Relaxed structures: Ta2Nb2AsP3

A uniaxial stress strained Ta2Nb2AsP3 along [100]. Positive strain is tensile. Indices refer to the conventional cell of the ordered crystal (C2). The atoms and the rest of the lattice relaxed, so that the only stress is the imposed one.

Ta2Nb2AsP3 (C2), relaxed in r2SCAN (VASP):
{"group": "C2", "cell": {"a": 4.754, "b": 11.497, "c": 4.754, "beta": 90.57}, "sites": [["As", "2a", 0, 0.0841, 0], ["Nb", "2a", 0, 0.4979, 0], ["Nb", "2b", 0, 0.9976, 0.5], ["P", "2b", 0, 0.5824, 0.5], ["P", "4c", 0.2482, 0.3324, 0.2482], ["Ta", "4c", 0.2447, 0.7519, 0.2552]]}

Ta2Nb2AsP3 (C2), -2% uniaxial strain along [100], relaxed in r2SCAN (VASP):
{"group": "C2", "cell": {"a": 4.659, "b": 11.609, "c": 4.754, "beta": 90.49}, "sites": [["As", "2a", 0, 0.0847, 0], ["Nb", "2a", 0, 0.4973, 0], ["Nb", "2b", 0, 0.9973, 0.5], ["P", "2b", 0, 0.5827, 0.5], ["P", "4c", 0.2481, 0.3329, 0.2483], ["Ta", "4c", 0.245, 0.7515, 0.2551]]}

Ta2Nb2AsP3 (C2), -2% uniaxial strain along [100], relaxed in PBE (GPAW):
{"group": "C2", "cell": {"a": 4.677, "b": 11.614, "c": 4.769, "beta": 90.59}, "sites": [["As", "2a", 0, 0.0844, 0], ["Nb", "2a", 0, 0.4974, 0], ["Nb", "2b", 0, 0.9973, 0.5], ["P", "2b", 0, 0.5822, 0.5], ["P", "4c", 0.2478, 0.3331, 0.248], ["Ta", "4c", 0.2447, 0.7516, 0.2554]]}

Ta2Nb2AsP3 (C2), -1% uniaxial strain along [100], relaxed in r2SCAN (VASP):
{"group": "C2", "cell": {"a": 4.706, "b": 11.551, "c": 4.754, "beta": 90.53}, "sites": [["As", "2a", 0, 0.0844, 0], ["Nb", "2a", 0, 0.4976, 0], ["Nb", "2b", 0, 0.9974, 0.5], ["P", "2b", 0, 0.5825, 0.5], ["P", "4c", 0.2481, 0.3326, 0.2483], ["Ta", "4c", 0.2449, 0.7517, 0.2551]]}

Ta2Nb2AsP3 (C2), -1% uniaxial strain along [100], relaxed in PBE (GPAW):
{"group": "C2", "cell": {"a": 4.724, "b": 11.552, "c": 4.771, "beta": 90.63}, "sites": [["As", "2a", 0, 0.084, 0], ["Nb", "2a", 0, 0.4977, 0], ["Nb", "2b", 0, 0.9975, 0.5], ["P", "2b", 0, 0.582, 0.5], ["P", "4c", 0.2478, 0.3328, 0.2479], ["Ta", "4c", 0.2446, 0.7519, 0.2555]]}

Ta2Nb2AsP3 (C2), +1% uniaxial strain along [100], relaxed in r2SCAN (VASP):
{"group": "C2", "cell": {"a": 4.801, "b": 11.447, "c": 4.753, "beta": 90.6}, "sites": [["As", "2a", 0, 0.0839, 0], ["Nb", "2a", 0, 0.4981, 0], ["Nb", "2b", 0, 0.9977, 0.5], ["P", "2b", 0, 0.5823, 0.5], ["P", "4c", 0.2483, 0.3322, 0.2481], ["Ta", "4c", 0.2445, 0.7521, 0.2553]]}

Ta2Nb2AsP3 (C2), +1% uniaxial strain along [100], relaxed in PBE (GPAW):
{"group": "C2", "cell": {"a": 4.82, "b": 11.441, "c": 4.772, "beta": 90.71}, "sites": [["As", "2a", 0, 0.0835, 0], ["Nb", "2a", 0, 0.4983, 0], ["Nb", "2b", 0, 0.9978, 0.5], ["P", "2b", 0, 0.5817, 0.5], ["P", "4c", 0.2479, 0.3323, 0.2477], ["Ta", "4c", 0.2441, 0.7523, 0.2556]]}

Ta2Nb2AsP3 (C2), +2% uniaxial strain along [100], relaxed in r2SCAN (VASP):
{"group": "C2", "cell": {"a": 4.849, "b": 11.4, "c": 4.752, "beta": 90.63}, "sites": [["As", "2a", 0, 0.0837, 0], ["Nb", "2a", 0, 0.4983, 0], ["Nb", "2b", 0, 0.9978, 0.5], ["P", "2b", 0, 0.5822, 0.5], ["P", "4c", 0.2484, 0.3321, 0.248], ["Ta", "4c", 0.2442, 0.7522, 0.2554]]}

Ta2Nb2AsP3 (C2), +2% uniaxial strain along [100], relaxed in PBE (GPAW):
{"group": "C2", "cell": {"a": 4.867, "b": 11.392, "c": 4.772, "beta": 90.74}, "sites": [["As", "2a", 0, 0.0834, 0], ["Nb", "2a", 0, 0.4985, 0], ["Nb", "2b", 0, 0.9979, 0.5], ["P", "2b", 0, 0.5815, 0.5], ["P", "4c", 0.248, 0.3321, 0.2476], ["Ta", "4c", 0.2439, 0.7525, 0.2557]]}

Ta2Nb2AsP3 (C2), +2% uniaxial strain along [100], other dimensions held, relaxed in r2SCAN (VASP):
{"group": "C2", "cell": {"a": 4.849, "b": 11.497, "c": 4.753, "beta": 90.59}, "sites": [["As", "2a", 0, 0.0839, 0], ["Nb", "2a", 0, 0.4981, 0], ["Nb", "2b", 0, 0.9975, 0.5], ["P", "2b", 0, 0.5824, 0.5], ["P", "4c", 0.2484, 0.3322, 0.248], ["Ta", "4c", 0.2443, 0.752, 0.2553]]}

Ta2Nb2AsP3 (C2), +2% uniaxial strain along [100], other dimensions held, relaxed in PBE (GPAW):
{"group": "C2", "cell": {"a": 4.867, "b": 11.494, "c": 4.772, "beta": 90.68}, "sites": [["As", "2a", 0, 0.0836, 0], ["Nb", "2a", 0, 0.4983, 0], ["Nb", "2b", 0, 0.9977, 0.5], ["P", "2b", 0, 0.5818, 0.5], ["P", "4c", 0.2481, 0.3323, 0.2477], ["Ta", "4c", 0.244, 0.7523, 0.2556]]}
